Relaxed structures: In7GaTe3Se5

One point defect at a time was put into In7GaTe3Se5: Se vacancy (site 3 of 5); In vacancy (site 2 of 7); Te-on-In antisite (site 2 of 7). The perfect cell has 48 atoms. Its lattice was held, and the atoms relaxed.

A neutral Se vacancy (site 3 of 5) in In7GaTe3Se5 (P3m1), 48-atom cell, relaxed in r2SCAN+D3(BJ):
47
Lattice="6.1529 -3.5524 0 6.1529 3.5524 0 0 0 34.3911" pbc="T T T"
Se 2.053 1.178 1.547
Se 6.155 1.179 1.545
Se 10.256 1.178 1.547
In 6.155 -1.189 2.763
In 4.104 2.362 2.763
In 8.205 2.362 2.763
In 6.155 -1.186 5.559
In 4.104 2.365 5.559
In 8.205 2.365 5.559
Se 2.053 1.182 6.784
Se 6.155 1.182 6.788
Se 10.257 1.182 6.784
Te 2.067 -1.157 10.174
Te 6.155 -1.182 10.178
Te 10.242 -1.157 10.174
In 6.155 1.204 11.631
In 4.102 -2.351 11.683
In 8.207 -2.351 11.683
In 6.155 1.207 14.393
In 4.102 -2.35 14.459
In 8.207 -2.35 14.459
Te 6.155 -1.137 15.927
Te 4.126 2.374 15.934
Te 8.183 2.374 15.934
Se 4.142 -2.355 19.143
Se 8.167 -2.355 19.143
In 6.155 -0.711 20.101
In 4.268 2.239 20.193
In 8.041 2.239 20.193
Ga 6.155 -1.165 22.743
Ga 4.167 2.308 22.852
Ga 8.142 2.308 22.852
Se 2.064 1.149 23.746
Se 10.245 1.149 23.746
Se 6.155 1.168 23.932
Te 6.155 -1.219 27.229
Te 4.097 2.344 27.235
Te 8.212 2.344 27.235
In 2.051 1.158 28.73
In 6.155 1.155 28.713
In 10.258 1.158 28.73
In 2.051 1.159 31.512
In 6.155 1.157 31.499
In 10.258 1.159 31.512
Se 6.155 -1.206 32.732
Se 4.107 2.34 32.729
Se 8.202 2.34 32.729

A neutral Se vacancy (site 3 of 5) in In7GaTe3Se5 (P3m1), 48-atom cell, relaxed in rVV10:
47
Lattice="6.2935 -3.6335 0 6.2935 3.6335 0 0 0 34.1253" pbc="T T T"
Se 2.1 1.205 1.465
Se 6.295 1.206 1.461
Se 10.49 1.205 1.465
In 6.295 -1.215 2.701
In 4.199 2.416 2.702
In 8.391 2.416 2.702
In 6.295 -1.209 5.549
In 4.199 2.421 5.55
In 8.391 2.421 5.55
Se 4.198 -2.422 6.799
Se 2.099 1.212 6.799
Se 6.295 1.211 6.807
Te 2.123 -1.163 10.02
Te 6.295 -1.204 10.028
Te 10.467 -1.163 10.02
In 6.295 1.248 11.474
In 4.195 -2.389 11.56
In 8.396 -2.389 11.56
In 6.295 1.262 14.288
In 4.187 -2.39 14.393
In 8.403 -2.39 14.393
Te 6.295 -1.128 15.862
Te 4.234 2.441 15.884
Te 8.356 2.441 15.884
Se 4.236 -2.4 18.913
Se 8.354 -2.4 18.913
In 6.295 -0.51 19.645
In 4.219 2.396 20.104
In 8.371 2.396 20.104
Ga 6.295 -1.311 22.415
Ga 4.267 2.283 22.823
Ga 8.323 2.283 22.823
Se 2.169 1.071 23.665
Se 10.421 1.071 23.665
Se 6.295 1.162 23.83
Te 6.295 -1.266 26.929
Te 4.189 2.382 26.963
Te 8.402 2.382 26.963
In 6.295 1.156 28.447
In 2.089 1.173 28.47
In 10.501 1.173 28.47
In 2.094 1.178 31.306
In 6.295 1.169 31.288
In 10.497 1.178 31.306
Se 4.202 2.383 32.539
Se 8.389 2.383 32.539
Se 6.295 -1.242 32.555

A neutral In vacancy (site 2 of 7) in In7GaTe3Se5 (P3m1), 48-atom cell, relaxed in r2SCAN+D3(BJ):
47
Lattice="6.1529 -3.5524 0 6.1529 3.5524 0 0 0 34.3911" pbc="T T T"
Se 4.131 -2.338 1.611
Se 2.087 1.202 1.611
Se 6.199 1.216 1.606
In 6.189 -1.155 2.82
In 10.294 -1.16 2.82
In 2.087 -1.158 2.853
In 10.304 -1.154 5.615
In 6.199 -1.148 5.615
In 2.094 -1.154 5.658
Se 4.164 -2.348 6.851
Se 8.248 -2.317 6.851
Se 6.184 1.208 6.862
Te 2.194 -1.096 9.913
Te 6.521 -0.53 10.928
Te 4.848 2.368 10.928
In 4.206 -2.082 11.515
In 2.346 1.139 11.515
In 5.981 1.09 13.494
In 1.939 1.081 14.238
In 10.105 1.147 14.238
Te 6.052 -1.06 15.491
Te 4.154 2.227 15.491
Te 7.838 2.163 15.471
Se 8.09 -2.431 18.886
Se 6.041 1.125 18.923
Se 10.139 1.125 18.886
In 6.039 -1.253 20.111
In 10.133 -1.24 20.111
In 8.098 2.313 20.118
Ga 6.045 -1.248 22.742
Ga 10.141 -1.237 22.742
Ga 8.102 2.315 22.746
Se 6.044 1.127 23.745
Se 8.097 -2.424 23.763
Se 10.148 1.127 23.763
Te 6.135 -1.189 27.236
Te 10.237 -1.189 27.236
Te 8.185 2.363 27.238
In 8.186 -2.372 28.73
In 6.134 1.179 28.73
In 10.238 1.179 28.73
In 8.189 -2.371 31.517
In 6.138 1.181 31.516
In 10.24 1.181 31.517
Se 6.138 -1.187 32.74
Se 10.24 -1.187 32.74
Se 8.189 2.365 32.739

A neutral In vacancy (site 2 of 7) in In7GaTe3Se5 (P3m1), 48-atom cell, relaxed in rVV10:
47
Lattice="6.2935 -3.6335 0 6.2935 3.6335 0 0 0 34.1253" pbc="T T T"
Se 4.235 -2.388 1.541
Se 2.143 1.236 1.541
Se 6.347 1.248 1.542
In 2.146 -1.178 2.802
In 6.338 -1.179 2.778
In 10.535 -1.18 2.778
In 6.347 -1.177 5.631
In 10.54 -1.174 5.631
In 2.151 -1.175 5.663
Se 4.261 -2.396 6.898
Se 8.442 -2.371 6.898
Se 6.331 1.238 6.891
Te 2.17 -1.164 9.841
Te 6.623 -0.579 10.644
Te 4.903 2.4 10.644
In 4.308 -2.186 11.373
In 2.355 1.199 11.373
In 6.134 1.124 13.281
In 2.016 1.142 14.166
In 10.384 1.183 14.166
Te 6.227 -1.025 15.419
Te 8.032 2.22 15.369
Te 4.319 2.28 15.419
Se 8.265 -2.493 18.67
Se 6.17 1.145 18.727
Se 10.36 1.146 18.67
In 6.166 -1.293 19.929
In 10.35 -1.272 19.929
In 8.278 2.362 19.937
Ga 6.172 -1.286 22.62
Ga 10.359 -1.271 22.62
Ga 8.278 2.362 22.625
Se 6.171 1.146 23.644
Se 8.271 -2.485 23.669
Se 10.369 1.146 23.669
Te 6.276 -1.215 26.96
Te 10.473 -1.216 26.96
Te 8.374 2.418 26.961
In 8.374 -2.426 28.471
In 6.276 1.207 28.474
In 10.473 1.207 28.471
In 8.383 -2.422 31.314
In 6.285 1.212 31.316
In 10.481 1.212 31.314
Se 6.286 -1.211 32.562
Se 10.481 -1.21 32.562
Se 8.384 2.424 32.562

A neutral Te-on-In antisite (site 2 of 7) in In7GaTe3Se5 (P3m1), 48-atom cell, spin-polarized, relaxed in r2SCAN+D3(BJ):
48
Lattice="6.1529 -3.5524 0 6.1529 3.5524 0 0 0 34.3911" pbc="T T T"
Se 4.149 -2.276 1.508
Se 8.249 -2.275 1.507
Se 6.199 1.277 1.49
In 2.091 -1.094 2.711
In 6.199 -1.084 2.713
In 10.306 -1.096 2.712
In 2.1 -1.075 5.498
In 6.209 -1.063 5.501
In 10.316 -1.076 5.5
Se 4.157 -2.256 6.71
Se 8.259 -2.255 6.713
Se 6.209 1.3 6.743
Te 6.262 -1.078 9.993
Te 10.207 -0.857 10.023
Te 2.427 -0.829 9.994
In 6.352 1.525 10.981
In 4.272 -2.156 11.706
In 8.273 -2.12 11.672
Te 6.147 0.857 13.673
In 7.957 -2.32 14.446
In 10.354 0.992 14.492
Te 7.891 2.07 15.433
Te 4.037 2.08 15.875
Te 6.024 -1.481 16.264
Se 1.997 1.053 19.183
Se 6.087 1.08 19.194
Se 10.159 1.062 19.184
In 6.081 -1.306 20.37
In 4.029 2.247 20.404
In 8.132 2.249 20.42
Ga 6.089 -1.289 23
Ga 4.037 2.272 23.023
Ga 8.139 2.272 23.034
Se 1.982 1.093 24.023
Se 6.085 1.075 24.015
Se 10.197 1.088 24.022
Te 6.148 -1.188 27.322
Te 4.098 2.364 27.321
Te 8.199 2.364 27.321
In 2.046 1.18 28.806
In 6.148 1.18 28.807
In 10.25 1.18 28.806
In 4.107 -2.355 31.582
In 8.209 -2.355 31.582
In 6.158 1.198 31.583
Se 2.057 -1.17 32.8
Se 6.158 -1.171 32.799
Se 10.26 -1.17 32.8

A neutral Te-on-In antisite (site 2 of 7) in In7GaTe3Se5 (P3m1), 48-atom cell, spin-polarized, relaxed in rVV10:
48
Lattice="6.2935 -3.6335 0 6.2935 3.6335 0 0 0 34.1253" pbc="T T T"
Se 4.247 -2.342 1.429
Se 8.441 -2.34 1.427
Se 6.344 1.293 1.409
In 2.143 -1.132 2.65
In 6.344 -1.121 2.651
In 10.546 -1.134 2.651
In 2.156 -1.116 5.487
In 6.358 -1.104 5.489
In 10.561 -1.12 5.489
Se 4.261 -2.327 6.718
Se 8.454 -2.323 6.721
Se 6.362 1.311 6.756
Te 2.541 -0.888 9.845
Te 6.456 -1.182 9.868
Te 10.51 -0.94 9.877
In 6.577 1.48 10.84
In 4.394 -2.269 11.59
In 8.534 -2.217 11.563
Te 6.184 1.013 13.608
In 8.161 -2.328 14.397
In 10.498 0.987 14.429
Te 8.016 2.18 15.404
Te 4.022 2.218 15.997
Te 6.086 -1.392 16.127
Se 2.025 1.091 18.95
Se 6.22 1.111 18.984
Se 10.394 1.104 18.957
In 6.213 -1.325 20.189
In 4.11 2.311 20.2
In 8.313 2.316 20.215
Ga 6.23 -1.311 22.87
Ga 4.124 2.335 22.876
Ga 8.33 2.335 22.887
Se 2.03 1.127 23.904
Se 6.223 1.114 23.883
Se 10.43 1.119 23.901
Te 6.29 -1.215 27.038
Te 4.193 2.416 27.038
Te 8.386 2.416 27.039
In 2.094 1.207 28.539
In 6.29 1.206 28.543
In 10.486 1.206 28.539
In 4.204 -2.409 31.366
In 8.399 -2.409 31.366
In 6.301 1.225 31.369
Se 2.108 -1.197 32.601
Se 6.302 -1.199 32.601
Se 10.496 -1.197 32.601
